Crystal record: Li2TaNbO6 (Fm-3m)

Li2TaNbO6 was built from KNbO3 (Pm-3m) by replacing 50% of the Nb by Ta in an ordered pattern, then replacing K by Li.

We optimised the atoms and lattice with plane-wave PBEsol in VASP, keeping the symmetry. We then ran MS2 (GPAW) on the result. For comparison we relaxed it with the machine-learned potential SevenNet-l3i5 and LDA (ABINIT).

Computing times, on virtual CPUs of a shared server
Method | k-points | One run
PBEsol (VASP) | 6×6×6 | not given
LDA (ABINIT) | 6×6×6 | 2.2 min on 6 CPUs
MS2 (GPAW) | 6×6×6 | not given
SevenNet-l3i5 | n/a | 1.5 s on 1 CPU
One run is the wall time to compute the 10-atom cell from scratch, at fixed geometry with those k-points, plus any analysis of its bands, orbitals and charges, which differs between methods.

A machine-learned potential finds that this structure, once disturbed, distorts and gains at least 158 meV per atom.

Property | Method and value
Band gap (eV) | PBEsol gives 1.94, MS2 gives 2.25, LDA gives 1.99
Formation energy (eV/atom) | PBEsol gives −2.577, SevenNet-l3i5 gives −2.441, LDA gives −2.811
Volume per atom (Å³) | PBEsol gives 12.12, SevenNet-l3i5 gives 12.55, LDA gives 11.80
Harmonic-mean electron mass (m_e) | MS2 gives 0.416
Long-wavelength refractive index | PBEsol gives 2.39

In PBEsol the gap is direct in this ordered cell; the valence edge is mainly O p; the conduction edge is mainly Nb d and Ta d.

A sample of this composition has been made, with a cell that fits R3c (Buryy et al., 2021).

At 0 K, PBEsol finds it unstable, with imaginary vibration at the zone centre (down to 226i cm⁻¹).

The crystal is cubic, Fm-3m (No. 225), with a = 7.856 Å. Its sites are O 24e (0, 0, 0.250); Li 8c (1/4, 1/4, 1/4); Ta 4b (0, 0, 1/2); Nb 4a (0, 0, 0). Ta has 6 O at 1.97 Å; Nb has 6 O at 1.96 Å.